Magnetic moments of Ag3VO4 (C2/c)

The starting structure is Materials Project mp-18889.

VASP relaxed the atoms and the lattice in PBE+U, with PBE PAW potentials (O, V_pv, Ag), a 520 eV cutoff, Gaussian smearing of 0.05 eV, U = 3.25 eV on V d and 5×5×3 k-points along the computed cell's own vectors. r2SCAN was run once at that geometry, with no U, from the same starting spins. The spins are collinear and spin–orbit coupling is left out, so no moment has an orbital part. An atom's moment is the part within a sphere round it, so the atoms' moments needn't add up to the cell's.

Computing times, on virtual CPUs of a shared Intel Xeon server
Method | k-points | Work | Runs | Total CPU time
PBE+U (VASP) | 5×5×3 | 1 cell of 16 atoms, relaxed | 11 | 4 h
r2SCAN (VASP) | 5×5×3 | 1 cell of 16 atoms, fixed geometry | 1 | 78 min
A total includes any relaxation, mostly from another method's geometry, and further runs for band edges, spin states, other properties or references, whose cells and meshes can differ.

The PBE+U formation energy is against the pure elements, each relaxed by the same method but with no U on V. It includes the fitted corrections of Wang et al. (2021) that the Materials Project uses: −0.687 eV for each O and −1.700 eV for each V. In a test on known compounds, such values lay typically 0.05 eV per atom from measured enthalpies, and over 0.18 in one case of ten. It doesn't show whether the crystal is stable against other compounds.

The crystal is monoclinic, C2/c (No. 15), with a = 10.498 Å, b = 5.118 Å, c = 10.248 Å, β = 116.5°. These and the sites are of the conventional cell, and the computed one has 16 atoms.

Element | Site | Position | Spin moment in PBE+U (μB) | Spin moment in r2SCAN (μB)
O | 8f | 0.3850, 0.2570, 0.2950 | 0.00 | 0.00
O | 8f | 0.0981, 0.3557, 0.3970 | 0.00 | 0.00
V | 4e | 0, 0.5597, 1/4 | 0.00 | 0.00
Ag | 8f | 0.2430, 0.4576, 0.0975 | 0.00 | 0.00
Ag | 4a | 0, 0, 0 | 0.00 | 0.00

Net spin moment of the 16-atom cell: PBE+U gives 0.00 μB, r2SCAN gives 0.00 μB
Formation energy: PBE+U gives −1.250 eV/atom
Volume: PBE+U gives 15.40 Å³ per atom

In PBE+U the state given has no atom with a moment of 0.1 μB or more, and a gap at the computed k-points. Its spins started with sizes of 3 μB on V. The crystal was first relaxed from a start with parallel spins, and one other pattern of signs was then tried at that geometry. That ended with much the same moments as the first. An order that wasn't tried may lie lower. The relaxation kept the symmetry of the atoms and their starting spins. Any distortions of under 0.02 Å were then averaged out.